Relaxed structures: Li2Ag5

Films of Li2Ag5 with (100) faces were cut to different thicknesses. Each has the bulk's composition, and bare surfaces. Indices refer to the conventional cell of the ordered crystal (C2/m). On the tetragonal axes of the simpler crystal in which Li and Ag aren't told apart, (100) is of the type {201}. The in-plane lattice was held at the bulk's, and all atoms relaxed.

The (100) surface of Li2Ag5 (C2/m), 4.9 Å film, relaxed in PBE (GPAW):
7
Lattice="2.8934 0 0 0 8.5968 0 0 0 17.1811" pbc="T T F"
Ag 1.447 1.16 6.559
Li 0 3.492 7.202
Ag 1.447 5.822 7.944
Ag 0 8.313 8.591
Ag 1.447 2.208 9.237
Li 0 4.538 9.979
Ag 1.447 6.87 10.622

The (100) surface of Li2Ag5 (C2/m), 9.7 Å film, relaxed in PBE (GPAW):
14
Lattice="2.8934 0 0 0 8.5968 0 0 0 22.0334" pbc="T T F"
Ag 1.447 1.221 6.665
Li 0 3.57 7.211
Ag 1.447 5.878 7.94
Ag 0 8.303 8.592
Ag 1.447 2.306 9.33
Li 0 4.647 9.935
Ag 1.447 6.935 10.705
Ag 0 0.811 11.329
Li 1.447 3.099 12.099
Ag 0 5.441 12.703
Ag 1.447 8.04 13.442
Ag 0 1.868 14.094
Li 1.447 4.176 14.823
Ag 0 6.526 15.368

The (100) surface of Li2Ag5 (C2/m), 14.6 Å film, relaxed in PBE (GPAW):
21
Lattice="2.8934 0 0 0 8.5968 0 0 0 26.8857" pbc="T T F"
Ag 1.447 1.3 6.687
Li 0 3.649 7.238
Ag 1.447 5.968 7.953
Ag 0 8.402 8.635
Ag 1.447 2.388 9.348
Li 0 4.735 9.938
Ag 1.447 7.008 10.714
Ag 0 0.906 11.383
Li 1.447 3.199 12.081
Ag 0 5.522 12.742
Ag 1.447 8.03 13.443
Ag 0 1.941 14.143
Li 1.447 4.264 14.805
Ag 0 6.557 15.503
Ag 1.447 0.455 16.172
Li 0 2.728 16.948
Ag 1.447 5.075 17.538
Ag 0 7.658 18.251
Ag 1.447 1.495 18.933
Li 0 3.814 19.648
Ag 1.447 6.163 20.199
